Relaxed structures: TaNbC2

In TaNbC2, every Ta atom was replaced by Ti or Hf. Each began in the structure of TaNbC2, and the atoms and the lattice relaxed within its symmetry.

TaNbC2 (P4/mmm), relaxed in PBE (VASP):
{"group": "P4/mmm", "cell": {"a": 3.181, "c": 4.479}, "sites": [["C", "1b", 0, 0, 0.5], ["C", "1c", 0.5, 0.5, 0], ["Nb", "1a", 0, 0, 0], ["Ta", "1d", 0.5, 0.5, 0.5]]}

TiNbC2 (P4/mmm), relaxed in PBE (VASP):
{"group": "P4/mmm", "cell": {"a": 3.138, "c": 4.411}, "sites": [["C", "1b", 0, 0, 0.5], ["C", "1c", 0.5, 0.5, 0], ["Nb", "1a", 0, 0, 0], ["Ti", "1d", 0.5, 0.5, 0.5]]}

HfNbC2 (P4/mmm), relaxed in PBE (VASP):
{"group": "P4/mmm", "cell": {"a": 3.238, "c": 4.553}, "sites": [["C", "1b", 0, 0, 0.5], ["C", "1c", 0.5, 0.5, 0], ["Hf", "1d", 0.5, 0.5, 0.5], ["Nb", "1a", 0, 0, 0]]}

HfNbC2 (P4/mmm), held on the lattice of TaNbC2, relaxed in PBE (VASP):
{"group": "P4/mmm", "cell": {"a": 3.181, "c": 4.479}, "sites": [["C", "1b", 0, 0, 0.5], ["C", "1c", 0.5, 0.5, 0], ["Hf", "1d", 0.5, 0.5, 0.5], ["Nb", "1a", 0, 0, 0]]}
